SnGeSi4N8 (I-4)

The starting structure is that of Si3N4 (I-43d), with 1/6 of the Si replaced by Ge and 1/6 of the Si replaced by Sn in one ordered arrangement.

VASP relaxed the cell in HSE06, with PBE PAW potentials (N, Si, Ge_d, Sn_d), a 520 eV cutoff, Gaussian smearing of 0.02 eV, 25% exact exchange screened at 0.2 1/Å, and energies, forces and stresses corrected to twice the k-points along each axis by r2SCAN's change. A copy was also relaxed with r2SCAN (VASP) and the machine-learned potential PET-OMat-S.

Computing times, on virtual CPUs of a shared Intel Xeon server
Method | k-points | One run
HSE06 (VASP) | 2×2×2 | 4.5 min on 1 CPU
r2SCAN (VASP) | 5×5×5 | 2.9 min on 1 CPU
rSCAN (VASP) | 5×5×5 | 3 min on 1 CPU
RS-DDH (VASP) | 3×3×3 | 2.3 min on 8 CPUs
PET-OMat-S | n/a | under 1 s on 1 CPU
One run is the wall time to compute the 14-atom cell from scratch, at fixed geometry with those k-points, plus any analysis of its bands, orbitals and charges, which differs between methods. One run of RS-DDH (VASP) leaves out the run for its permittivity. Semilocal runs correct the energies, forces and stresses of HSE06 (VASP) for a coarse k-mesh, and a single run's time leaves them out.

The HSE06 k-mesh is coarse, which can put its gap about 0.1 eV off.

The crystal is tetragonal (I-4). Its primitive cell in fractional coordinates:
a, b, c = 5.773, 5.773, 5.773 Å; α, β, γ = 109.9°, 109.9°, 108.62°
N 0.9252 0.1959 0.8079
N 0.8828 0.0748 0.2707
N 0.8041 0.6121 0.7293
N 0.3765 0.161 0.7007
N 0.3243 0.6235 0.7845
N 0.3879 0.1172 0.1921
N 0.4603 0.6757 0.2993
N 0.839 0.5397 0.2155
Si 0.5177 0.8752 0.1394
Si 0.1248 0.2642 0.6426
Si 0.6217 0.4823 0.3574
Si 0.7358 0.3783 0.8606
Ge 0 0 0
Sn 0.25 0.75 0.5

At 0 K, PBEsol in the program GPAW finds no imaginary vibration at the zone centre.

Band gap (eV): HSE06 gives 4.26, r2SCAN gives 3.14
Formation energy (eV/atom): HSE06 gives −0.698, r2SCAN gives −0.781, PET-OMat-S gives −0.647
Volume per atom (Å³): HSE06 gives 10.58, r2SCAN gives 10.66, PET-OMat-S gives 10.94
Bulk modulus (GPa): HSE06 gives 241, r2SCAN gives 235, PET-OMat-S gives 214

In HSE06 the gap is indirect; the valence edge is mainly N p; the conduction edge is mainly N s and Ge s. In VASP, PBEsol gives a formation energy of −0.751 eV/atom (while in GPAW it gives −0.683 eV/atom).